Relaxed structures from a DFT study of Be on Zn's site in ZnInGaO4 (R3m); ordered model, neutral

They can include metastable forms, forms that only their symmetry keeps from distorting, and reference structures, such as a clean host or a free molecule. Many lattices were held, and may come from another functional.

A supercell with the defect (1 Be, 9 Ga, 9 In, 36 O and 8 Zn atoms), relaxed in r2SCAN:
63
Lattice="-4.9757 -8.6182 0 -9.9514 0 0 3.3171 -3.8303 -8.603" pbc="T T T"
Zn -9.985 -9.626 -8.582
Zn -3.282 -9.618 -8.589
Zn -8.263 -6.643 -8.591
Zn -4.997 -6.648 -8.59
Zn -3.38 -3.829 -8.582
Zn 0.065 -3.83 -8.59
O -1.659 -10.79 -8.098
O -3.32 -7.659 -8.052
O 0.004 -7.653 -8.058
O -1.653 -4.783 -8.058
O -5.2 -4.657 -8.098
O 1.876 -4.659 -8.093
O -8.287 -10.527 -8.036
O -4.98 -10.529 -8.046
O -6.636 -7.662 -8.046
Ga -11.616 -10.569 -6.087
Ga -8.297 -10.534 -6.075
Ga -4.972 -10.529 -6.073
O -9.982 -9.586 -6.148
O -6.632 -9.574 -6.079
O -3.297 -9.585 -6.149
Ga -9.956 -7.659 -6.087
Ga -6.63 -7.658 -6.073
Ga -3.323 -7.663 -6.073
O -8.292 -6.681 -6.132
O -4.974 -6.68 -6.149
O -1.669 -6.708 -6.066
Ga -8.262 -4.769 -6.093
Ga -5.01 -4.773 -6.087
Ga -1.661 -4.791 -6.087
O -3.343 -3.85 -6.148
O 0.019 -3.839 -6.132
O -6.636 -3.83 -5.905
O -9.938 -7.67 -4.132
O -6.611 -7.66 -4.103
O -3.358 -7.683 -4.101
O -8.325 -4.805 -4.112
O -4.946 -4.823 -4.106
O -1.661 -4.769 -4.132
O -6.651 -1.87 -4.106
O -3.32 -1.915 -4.129
O 0.01 -1.892 -4.103
In -11.614 -6.703 -3.063
In -6.634 -3.828 -3.099
In -13.278 -9.566 -2.962
In -9.956 -9.573 -3.034
In -6.622 -9.566 -3.004
In -8.292 -6.701 -3.029
In -4.974 -6.713 -2.963
In -9.951 -3.827 -3.029
In -3.319 -3.832 -3.034
O -11.604 -8.6 -1.959
O -8.288 -8.621 -1.971
O -9.964 -5.751 -1.988
O -6.635 -5.732 -1.968
O -3.3 -5.746 -1.959
O -8.284 -2.877 -1.968
O -4.981 -2.873 -1.997
O -1.66 -2.864 -1.971
O -4.98 -8.618 -1.782
Be -4.977 -8.617 -0.064
Zn -9.953 -5.743 -0.014
Zn -4.983 -2.873 -0.027

A supercell with the defect (1 Be, 25 Ga, 25 In, 100 O and 24 Zn atoms), relaxed in r2SCAN:
175
Lattice="-8.2929 -4.7879 8.603 0 9.5758 8.603 -8.2929 4.7879 -8.603" pbc="T T T"
Ga -9.915 3.851 -6.092
Ga -6.668 3.851 -6.092
Ga -8.292 6.663 -6.092
O -8.292 4.788 -5.907
O -9.981 3.813 -4.114
O -6.603 3.813 -4.114
O -8.292 6.739 -4.114
In -8.292 4.788 -3.101
In -13.269 1.915 -3.044
In -9.952 1.918 -3.032
In -6.632 1.918 -3.032
In -3.315 1.915 -3.044
In -11.608 4.786 -3.032
In -4.976 4.786 -3.032
In -9.948 7.661 -3.032
In -6.636 7.661 -3.032
In -8.292 10.535 -3.044
O -11.62 2.867 -1.975
O -8.292 2.881 -1.988
O -4.964 2.867 -1.975
O -9.944 5.742 -1.988
O -6.64 5.742 -1.988
O -8.292 8.631 -1.975
Zn -13.348 -0.005 0.013
Zn -3.237 -0.005 0.013
Zn -14.971 2.807 0.013
Zn -1.613 2.807 0.013
Zn -11.617 2.869 -0.004
Zn -8.292 2.873 -0.015
Zn -4.967 2.869 -0.004
Zn -9.95 5.746 -0.015
Zn -6.634 5.746 -0.015
Zn -8.292 8.628 -0.004
Zn -9.916 11.563 0.013
Zn -6.668 11.563 0.013
O -13.272 1.913 0.558
O -9.952 1.911 0.553
O -6.632 1.912 0.553
O -3.312 1.913 0.558
O -11.613 4.789 0.553
O -8.292 4.788 0.557
O -4.971 4.789 0.553
O -9.953 7.664 0.553
O -6.63 7.664 0.553
O -8.292 10.538 0.558
Ga -11.619 -0.962 2.525
Ga -8.292 -0.963 2.538
Ga -4.965 -0.962 2.525
O -13.296 -0.017 2.464
O -9.957 -0.007 2.506
O -6.627 -0.007 2.506
O -3.288 -0.017 2.464
Ga -13.277 1.91 2.521
Ga -9.952 1.913 2.524
Ga -6.632 1.913 2.524
Ga -3.307 1.91 2.521
O -14.955 2.857 2.464
O -11.615 2.87 2.509
O -8.292 2.871 2.511
O -4.969 2.87 2.509
O -1.629 2.857 2.464
Ga -14.936 4.782 2.525
Ga -11.613 4.788 2.524
Ga -8.292 4.788 2.525
Ga -4.971 4.788 2.524
Ga -1.648 4.782 2.525
O -13.278 5.744 2.506
O -9.953 5.747 2.511
O -6.631 5.747 2.511
O -3.306 5.744 2.506
Ga -13.273 7.664 2.538
Ga -9.952 7.664 2.524
Ga -6.632 7.664 2.524
Ga -3.311 7.664 2.538
O -11.613 8.628 2.506
O -8.292 8.625 2.509
O -4.971 8.628 2.506
Ga -11.609 10.545 2.525
Ga -8.292 10.544 2.521
Ga -4.975 10.545 2.525
O -9.951 11.525 2.464
O -6.632 11.525 2.464
O -11.614 -0.953 4.48
O -8.292 -0.971 4.494
O -4.97 -0.953 4.48
O -13.278 1.91 4.468
O -9.952 1.912 4.479
O -6.631 1.912 4.479
O -3.306 1.91 4.468
O -14.925 4.781 4.48
O -11.613 4.788 4.479
O -8.292 4.788 4.479
O -4.971 4.788 4.479
O -1.659 4.781 4.48
O -13.279 7.668 4.494
O -9.952 7.664 4.479
O -6.631 7.664 4.479
O -3.304 7.668 4.494
O -11.603 10.536 4.48
O -8.292 10.545 4.468
O -4.981 10.536 4.48
In -8.292 -2.887 5.633
In -9.95 -0.003 5.558
In -6.634 -0.003 5.558
In -11.612 2.872 5.55
In -8.292 2.873 5.552
In -4.972 2.872 5.55
In -13.27 5.748 5.558
In -9.95 5.746 5.552
In -6.633 5.746 5.552
In -3.314 5.748 5.558
In -14.939 8.626 5.633
In -11.612 8.619 5.558
In -8.292 8.622 5.55
In -4.972 8.619 5.558
In -1.645 8.626 5.633
O -9.954 -1.911 6.639
O -6.63 -1.911 6.639
O -11.608 0.961 6.621
O -8.292 0.962 6.616
O -4.976 0.961 6.621
O -13.265 3.831 6.621
O -9.951 3.83 6.617
O -6.633 3.83 6.617
O -3.319 3.831 6.621
O -14.924 6.699 6.639
O -11.606 6.702 6.616
O -8.292 6.704 6.617
O -4.978 6.702 6.616
O -1.659 6.699 6.639
O -13.263 9.577 6.639
O -9.949 9.574 6.621
O -6.635 9.574 6.621
O -3.321 9.577 6.639
Zn -11.593 0.951 8.6
Zn -8.292 0.961 8.588
Zn -4.991 0.95 8.6
Zn -13.266 3.849 8.6
Zn -9.948 3.832 8.594
Zn -6.636 3.832 8.594
Zn -3.318 3.849 8.6
Zn -11.607 6.702 8.588
Zn -8.292 6.701 8.594
Zn -4.977 6.702 8.588
Zn -9.965 9.566 8.6
Zn -6.619 9.566 8.6
O -8.292 -3.138 9.109
O -15.156 8.751 9.109
O -1.428 8.751 9.109
O -9.931 -0.032 9.156
O -6.654 -0.032 9.156
O -11.607 2.874 9.164
O -8.292 2.871 9.168
O -4.977 2.874 9.164
O -9.953 5.747 9.168
O -6.631 5.747 9.168
O -13.286 5.779 9.155
O -3.298 5.779 9.155
O -11.647 8.617 9.155
O -8.292 8.616 9.164
O -4.937 8.617 9.155
O -8.292 0.972 11.139
O -9.946 3.834 11.124
O -6.638 3.834 11.124
O -11.597 6.697 11.138
O -8.292 6.698 11.124
O -4.987 6.697 11.138
Ga -8.292 2.882 11.152
Ga -9.943 5.741 11.152
Ga -6.641 5.741 11.152
O -8.292 2.903 13.128
O -9.924 5.731 13.128
O -6.66 5.731 13.128
O -8.292 4.788 15.434
Be -8.292 4.788 17.143

A supercell with the defect (1 Be, 9 Ga, 9 In, 36 O and 8 Zn atoms), relaxed in HSE06:
63
Lattice="-4.9688 -8.6062 0 -9.9376 0 0 3.3125 -3.825 -8.6122" pbc="T T T"
Zn -9.966 -9.616 -8.595
Zn -3.276 -9.608 -8.601
Zn -8.246 -6.634 -8.605
Zn -4.991 -6.638 -8.601
Zn -3.374 -3.821 -8.595
Zn 0.069 -3.822 -8.604
O -1.654 -10.775 -8.101
O 0.009 -7.644 -8.054
O -1.648 -4.775 -8.054
O 1.877 -4.652 -8.097
O -5.189 -4.65 -8.1
O -8.272 -10.512 -8.031
O -4.97 -10.514 -8.041
O -6.623 -7.652 -8.041
O -3.313 -7.649 -8.05
Ga -11.596 -10.556 -6.085
Ga -8.283 -10.52 -6.072
Ga -4.962 -10.514 -6.071
O -9.967 -9.574 -6.14
O -6.619 -9.56 -6.075
O -3.289 -9.572 -6.141
Ga -3.316 -7.652 -6.072
Ga -9.94 -7.649 -6.087
Ga -6.617 -7.647 -6.071
O -8.276 -6.67 -6.124
O -4.965 -6.669 -6.141
O -1.664 -6.699 -6.065
Ga -8.245 -4.761 -6.094
Ga -5.001 -4.766 -6.085
Ga -1.656 -4.784 -6.088
O -3.336 -3.846 -6.14
O 0.024 -3.834 -6.124
O -6.623 -3.825 -5.918
O -9.923 -7.658 -4.132
O -6.597 -7.653 -4.099
O -3.35 -7.672 -4.098
O -8.305 -4.795 -4.109
O -4.942 -4.813 -4.102
O -1.656 -4.765 -4.132
O -6.638 -1.874 -4.102
O -3.311 -1.912 -4.127
O 0.012 -1.888 -4.099
In -11.594 -6.694 -3.066
In -6.621 -3.823 -3.093
In -13.257 -9.554 -2.967
In -9.939 -9.561 -3.042
In -6.608 -9.553 -3.003
In -8.277 -6.691 -3.038
In -4.964 -6.705 -2.967
In -9.933 -3.823 -3.038
In -3.312 -3.827 -3.042
O -11.584 -8.589 -1.971
O -8.274 -8.608 -1.984
O -9.946 -5.743 -1.999
O -6.623 -5.727 -1.978
O -3.293 -5.738 -1.971
O -8.271 -2.873 -1.977
O -4.967 -2.868 -2.004
O -1.654 -2.862 -1.984
O -4.968 -8.606 -1.785
Be -4.965 -8.604 -0.056
Zn -9.935 -5.735 -0.016
Zn -4.971 -2.869 -0.026

A supercell with the defect (1 Be, 9 Ga, 9 In, 36 O and 8 Zn atoms), relaxed in PBEsol:
63
Lattice="-4.9748 -8.6167 0 -9.9497 0 0 3.3166 -3.8296 -8.5971" pbc="T T T"
Zn -9.981 -9.626 -8.572
Zn -3.277 -9.617 -8.58
Zn -8.259 -6.64 -8.581
Zn -4.993 -6.644 -8.58
Zn -3.378 -3.828 -8.572
Zn 0.069 -3.83 -8.581
O -1.655 -10.789 -8.091
O 0.007 -7.653 -8.051
O -1.65 -4.782 -8.052
O -5.197 -4.654 -8.091
O 1.88 -4.657 -8.088
O -8.282 -10.524 -8.029
O -4.976 -10.527 -8.04
O -6.631 -7.661 -8.04
O -3.316 -7.658 -8.045
Ga -11.61 -10.568 -6.08
Ga -8.292 -10.533 -6.066
Ga -4.967 -10.527 -6.065
O -9.978 -9.585 -6.143
O -6.627 -9.572 -6.072
O -3.293 -9.584 -6.144
Ga -9.951 -7.658 -6.08
Ga -6.625 -7.657 -6.065
Ga -3.319 -7.662 -6.065
O -8.287 -6.679 -6.127
O -4.97 -6.679 -6.144
O -1.665 -6.707 -6.057
Ga -8.256 -4.768 -6.087
Ga -5.006 -4.772 -6.079
Ga -1.657 -4.791 -6.08
O -3.339 -3.851 -6.144
O 0.023 -3.839 -6.128
O -6.631 -3.83 -5.894
O -9.933 -7.669 -4.124
O -6.607 -7.659 -4.095
O -3.355 -7.682 -4.093
O -8.321 -4.804 -4.104
O -4.942 -4.823 -4.097
O -1.658 -4.768 -4.124
O -6.647 -1.869 -4.097
O -3.316 -1.915 -4.121
O 0.014 -1.893 -4.095
In -11.609 -6.703 -3.057
In -6.63 -3.828 -3.093
In -13.273 -9.565 -2.955
In -9.951 -9.573 -3.027
In -6.617 -9.565 -2.998
In -8.287 -6.7 -3.021
In -4.97 -6.713 -2.955
In -9.945 -3.827 -3.021
In -3.316 -3.832 -3.027
O -11.599 -8.599 -1.953
O -8.283 -8.62 -1.965
O -9.959 -5.75 -1.982
O -6.631 -5.731 -1.962
O -3.296 -5.746 -1.953
O -8.279 -2.878 -1.961
O -4.976 -2.874 -1.99
O -1.657 -2.864 -1.965
O -4.976 -8.617 -1.777
Be -4.973 -8.616 -0.058
Zn -9.948 -5.742 -0.01
Zn -4.978 -2.872 -0.023
